Crystal record: Ba2ScO3Cl (P4/nmm)

Ba2ScO3Cl was built from Ba2InO3Cl (P4/nmm) by replacing In by Sc.

The geometry is from r2SCAN (our DFT code, 500 eV cutoff) under symmetry constraints. Single-point runs followed with the hybrid HSE06 (VASP). Values from PBEsol (our DFT code) and the machine-learned potential MACE-MPA-0 follow a separate relaxation.

Computing times, on virtual CPUs of a shared AMD EPYC server
Method | k-points | One run
r2SCAN (our DFT code) | 6×6×2 | 41 s on 1 CPU
PBEsol (our DFT code) | 6×6×2 | 31 s on 1 CPU
r2SCAN+D3(BJ) (our DFT code) | 6×6×2 | 40 s on 1 CPU
HSE06 (VASP) | 4×4×1 | not given
sX-LDA (VASP) | 4×4×1 | not given
MACE-MPA-0 | n/a | under 1 s on 1 CPU
One run is the wall time to compute the 14-atom cell from scratch, at fixed geometry with those k-points, plus any analysis of its bands, orbitals and charges, which differs between methods.

The crystal is tetragonal (P4/nmm). Its primitive cell in extended XYZ format, in Å:
14
Lattice="4.2008 0 0 0 4.2008 0 0 0 14.8883" pbc="T T T"
O 2.1 0 13.689
O 0 2.1 1.199
O 0 0 3.474
O 2.1 2.1 11.414
O 2.1 2.1 3.474
O 0 0 11.414
Cl 2.1 0 8.589
Cl 0 2.1 6.3
Sc 2.1 0 11.723
Sc 0 2.1 3.165
Ba 2.1 0 1.431
Ba 0 2.1 13.457
Ba 2.1 0 5.197
Ba 0 2.1 9.691

Sc has 1 Cl at 3.13 and 5 O at 1.97 to 2.12 Å.

At 0 K, r2SCAN finds no imaginary vibration at the zone centre.

Band gap (eV): r2SCAN gives 3.94, HSE06 gives 4.97, PBEsol gives 3.50
Formation energy (eV/atom): r2SCAN gives −3.317, PBEsol gives −3.105, MACE-MPA-0 gives −3.110
Volume per atom (Å³): r2SCAN gives 18.77, PBEsol gives 18.20, MACE-MPA-0 gives 19.59
Mean static permittivity: r2SCAN gives 16.2, PBEsol gives 18.0
Bulk modulus (GPa): PBEsol gives 73, MACE-MPA-0 gives 63
Harmonic-mean electron mass (m_e): r2SCAN gives 0.603, PBEsol gives 0.571

In r2SCAN the gap is indirect; the valence edge is mainly O p; the conduction edge is mainly Ba d.